Relaxed structures: SrCaGe

One point defect at a time was put into SrCaGe: Ca vacancy; Ge vacancy. The perfect cell has 24 atoms. Its lattice was held, and the atoms relaxed.

A neutral Ca vacancy in SrCaGe (Pnma), 24-atom cell, spin-polarized, relaxed in PBE (GPAW):
23
Lattice="-8.1616 4.9766 0 8.1616 4.9766 0 0 -4.9766 -9.1984" pbc="T T T"
Ca -1.2 -1.244 -8.466
Ge 1.895 -1.244 -8.27
Ge 2.105 3.732 -8.181
Sr 4.371 1.051 -7.576
Sr -3.79 1.437 -7.576
Sr 0.084 1.528 -6.372
Sr 0.084 5.937 -6.372
Ge -2.135 -1.244 -5.57
Ge -2.309 3.732 -5.468
Ca -5.491 3.732 -5.282
Ca 2.946 3.732 -5.263
Ca -2.89 1.248 -3.928
Ca 5.272 1.24 -3.928
Ge 2.117 1.26 -3.616
Ge 2.117 6.205 -3.616
Sr -0.256 -1.244 -2.854
Sr -0.152 3.732 -2.905
Sr -4.239 3.732 -1.68
Sr 3.982 3.732 -1.593
Ge -1.881 1.307 -1.021
Ge -1.881 6.158 -1.021
Ca 1.227 1.209 -0.647
Ca 1.227 6.256 -0.647

A neutral Ge vacancy in SrCaGe (Pnma), 24-atom cell, relaxed in PBE (GPAW):
23
Lattice="-8.1616 4.9766 0 8.1616 4.9766 0 0 -4.9766 -9.1984" pbc="T T T"
Ca -1.218 3.732 -8.564
Ca -1.1 -1.244 -8.541
Ge 1.886 3.732 -8.2
Sr -3.821 1.131 -7.543
Sr 4.341 1.357 -7.543
Sr 0.123 1.364 -6.17
Sr 0.123 6.101 -6.17
Ge -2.153 -1.244 -5.611
Ge -2.243 3.732 -5.616
Ca -5.331 3.732 -5.309
Ca 2.879 3.732 -5.254
Ca -2.914 1.244 -3.915
Ca 5.247 1.245 -3.915
Ge 2.177 1.238 -3.621
Ge 2.177 6.227 -3.621
Sr -0.169 -1.244 -2.995
Sr -0.204 3.732 -2.974
Sr -4.274 3.732 -1.62
Sr 3.906 3.732 -1.639
Ge -1.879 1.268 -0.978
Ge -1.879 6.196 -0.978
Ca 1.214 1.248 -0.691
Ca 1.214 6.217 -0.691
